Relaxed structures: ThC

Films of ThC with (001) faces were cut to different thicknesses. Each has the bulk's composition, and bare surfaces. The in-plane lattice was held at the bulk's, and all atoms relaxed.

ThC (Fm-3m), relaxed in r2SCAN+SOC:
{"group": "Fm-3m", "cell": {"a": 5.35}, "sites": [["C", "4b", 0, 0, 0.5], ["Th", "4a", 0, 0, 0]]}

The (001) surface of ThC (Fm-3m), 5.3 Å film, relaxed in r2SCAN:
4
Lattice="3.7921 0 0 0 3.7921 0 0 0 15.6468" pbc="T T F"
Th 1.896 1.896 6.548
C 0 0 6.749
C 1.896 1.896 8.898
Th 0 0 9.099

The (001) surface of ThC (Fm-3m), 5.3 Å film, relaxed in PBEsol:
4
Lattice="3.7435 0 0 0 3.7435 0 0 0 15.6468" pbc="T T F"
Th 1.872 1.872 6.548
C 0 0 6.751
C 1.872 1.872 8.896
Th 0 0 9.098

The (001) surface of ThC (Fm-3m), 5.3 Å film, relaxed in r2SCAN+SOC:
4
Lattice="3.7833 0 0 0 3.7833 0 0 0 15.6468" pbc="T T F"
Th 1.892 1.892 6.546
C 0 0 6.743
C 1.892 1.892 8.904
Th 0 0 9.1

The (001) surface of ThC (Fm-3m), 7.9 Å film, relaxed in r2SCAN:
6
Lattice="3.7921 0 0 0 3.7921 0 0 0 18.2935" pbc="T T F"
Th 1.896 1.896 6.543
C 0 0 6.662
Th 0 0 9.147
C 1.896 1.896 9.147
C 0 0 11.632
Th 1.896 1.896 11.751

The (001) surface of ThC (Fm-3m), 7.9 Å film, relaxed in PBEsol:
6
Lattice="3.7435 0 0 0 3.7435 0 0 0 18.2935" pbc="T T F"
Th 1.872 1.872 6.566
C 0 0 6.682
Th 0 0 9.147
C 1.872 1.872 9.147
C 0 0 11.611
Th 1.872 1.872 11.727

The (001) surface of ThC (Fm-3m), 7.9 Å film, relaxed in r2SCAN+SOC:
6
Lattice="3.7833 0 0 0 3.7833 0 0 0 18.2935" pbc="T T F"
Th 1.892 1.892 6.549
C 0 0 6.665
Th 0 0 9.147
C 1.892 1.892 9.147
C 0 0 11.628
Th 1.892 1.892 11.745

The (001) surface of ThC (Fm-3m), 10.6 Å film, relaxed in r2SCAN:
8
Lattice="3.7921 0 0 0 3.7921 0 0 0 20.9403" pbc="T T F"
Th 1.896 1.896 6.494
C 0 0 6.648
C 1.896 1.896 8.964
Th 0 0 9.092
Th 1.896 1.896 11.848
C 0 0 11.976
C 1.896 1.896 14.292
Th 0 0 14.447

The (001) surface of ThC (Fm-3m), 10.6 Å film, relaxed in PBEsol:
8
Lattice="3.7435 0 0 0 3.7435 0 0 0 20.9403" pbc="T T F"
Th 1.872 1.872 6.526
C 0 0 6.677
C 1.872 1.872 8.979
Th 0 0 9.119
Th 1.872 1.872 11.821
C 0 0 11.962
C 1.872 1.872 14.263
Th 0 0 14.414

The (001) surface of ThC (Fm-3m), 10.6 Å film, relaxed in r2SCAN+SOC:
8
Lattice="3.7833 0 0 0 3.7833 0 0 0 20.9403" pbc="T T F"
Th 1.892 1.892 6.514
C 0 0 6.658
C 1.892 1.892 8.989
Th 0 0 9.106
Th 1.892 1.892 11.835
C 0 0 11.951
C 1.892 1.892 14.282
Th 0 0 14.426

The (001) surface of ThC (Fm-3m), 13.2 Å film, relaxed in r2SCAN:
10
Lattice="3.7921 0 0 0 3.7921 0 0 0 23.587" pbc="T T F"
Th 1.896 1.896 6.498
C 0 0 6.632
C 1.896 1.896 9.011
Th 0 0 9.096
C 0 0 11.794
Th 1.896 1.896 11.794
Th 0 0 14.491
C 1.896 1.896 14.576
C 0 0 16.955
Th 1.896 1.896 17.089

The (001) surface of ThC (Fm-3m), 13.2 Å film, relaxed in PBEsol:
10
Lattice="3.7435 0 0 0 3.7435 0 0 0 23.587" pbc="T T F"
Th 1.872 1.872 6.56
C 0 0 6.682
C 1.872 1.872 9.045
Th 0 0 9.142
C 0 0 11.794
Th 1.872 1.872 11.794
Th 0 0 14.445
C 1.872 1.872 14.542
C 0 0 16.905
Th 1.872 1.872 17.027

The (001) surface of ThC (Fm-3m), 13.2 Å film, relaxed in r2SCAN+SOC:
10
Lattice="3.7833 0 0 0 3.7833 0 0 0 23.587" pbc="T T F"
Th 1.892 1.892 6.512
C 0 0 6.639
C 1.892 1.892 9.026
Th 0 0 9.108
C 0 0 11.794
Th 1.892 1.892 11.794
Th 0 0 14.479
C 1.892 1.892 14.561
C 0 0 16.948
Th 1.892 1.892 17.075
